Crystal record: KNiGaF6 (Imma)

The starting structure is that of RbNiAlF6 (Imma), with Rb replaced by K, and Al replaced by Ga.

Method
VASP relaxed the atoms and the lattice in PBE+U, with PBE PAW potentials (F, K_sv, Ni_pv, Ga_d), a 520 eV cutoff, Gaussian smearing of 0.05 eV, U = 6.2 eV on Ni d and 4×4×4 k-points along the computed cell's own vectors. r2SCAN was run once at that geometry, with no U, from the same starting spins. The spins are collinear and spin–orbit coupling is left out, so no moment has an orbital part. An atom's moment is the part within a sphere round it, so the atoms' moments needn't add up to the cell's. In a test, such moments on V to Ni lay typically 0.2 to 0.4 μB from measured ordered moments. In a test, a search of spin orders like the one below ended with antiparallel spins for three in four known antiferromagnets, and with parallel ones for seven in eight ferromagnets.

Computing times, on virtual CPUs of a shared server
Method | k-points | Work | Runs | Total CPU time
PBE+U (VASP) | 4×4×4 | 1 cell of 18 atoms, relaxed | 5 | 2.9 h
r2SCAN (VASP) | 4×4×4 | 1 cell of 18 atoms, fixed geometry | 1 | 97 min
A total includes any relaxation, mostly from another method's geometry, and further runs for band edges, spin states, other properties or references, whose cells and meshes can differ.

A machine-learned potential finds that the relaxed structure, once disturbed, distorts and gains about 5 meV per atom or more. The PBE+U formation energy is against the pure elements, each relaxed by the same method but with no U on Ni. It includes the fitted corrections of Wang et al. (2021) that the Materials Project uses: −0.462 eV for each F and −2.541 eV for each Ni. In a test on known compounds, such values lay typically 0.05 eV per atom from measured enthalpies, and over 0.18 in one case of ten. It doesn't show whether the crystal is stable against other compounds.

Structure
The crystal is orthorhombic (Imma). Its 18-atom cell in JSON:
{"lattice_angstrom": [[-3.6869, 3.5944, 5.1503], [3.6869, -3.5944, 5.1503], [3.6869, 3.5944, -5.1503]], "species": ["F", "F", "F", "F", "F", "F", "F", "F", "F", "F", "F", "F", "K", "K", "Ni", "Ni", "Ga", "Ga"], "fractional": [[0.0629, 0.8129, 0.25], [0.6686, 0.4186, 0.25], [0.0691, 0.8314, 0.6461], [0.6854, 0.423, 0.8539], [0.6854, 0.8314, 0.2623], [0.0691, 0.423, 0.2377], [0.9371, 0.1871, 0.75], [0.3314, 0.5814, 0.75], [0.9309, 0.1686, 0.3539], [0.3146, 0.577, 0.1461], [0.3146, 0.1686, 0.7377], [0.9309, 0.577, 0.7623], [0.5997, 0.8497, 0.75], [0.4003, 0.1503, 0.25], [0.5, 0.5, 0.0], [0.0, 0.5, 0.5], [0.0, 0.5, 0.0], [0.0, 0.0, 0.5]]}

Spin moments in μB, in the same order of atoms:
PBE+U: 0.00 0.00 −0.02 0.02 0.02 −0.02 0.00 0.00 −0.02 0.02 0.02 −0.02 0.00 0.00 1.84 −1.84 0.00 0.00
r2SCAN: 0.00 0.00 −0.03 0.03 0.03 −0.03 0.00 0.00 −0.03 0.03 0.03 −0.03 0.00 0.00 1.76 −1.76 0.00 0.00

Results
Property | Method and value
Net spin moment of the 18-atom cell | PBE+U gives 0.00 μB, r2SCAN gives 0.00 μB
Formation energy | PBE+U gives −2.807 eV/atom
Volume | PBE+U gives 15.17 Å³ per atom

In PBE+U the state given has antiparallel spins that cancel, and a gap at the computed k-points. Its spins started with sizes of 3 μB on Ni. The crystal was first relaxed from a start with parallel spins, and one other pattern of signs was then tried at that geometry. That lay 4 meV per atom of Ni below the first state, so it was relaxed in its turn and is the one given. The first had parallel spins, with a net moment of 4.00 μB for this cell. So small a difference leaves the true order open. The relaxation kept the symmetry of the atoms and their starting spins. Any distortions of under 0.02 Å were then averaged out.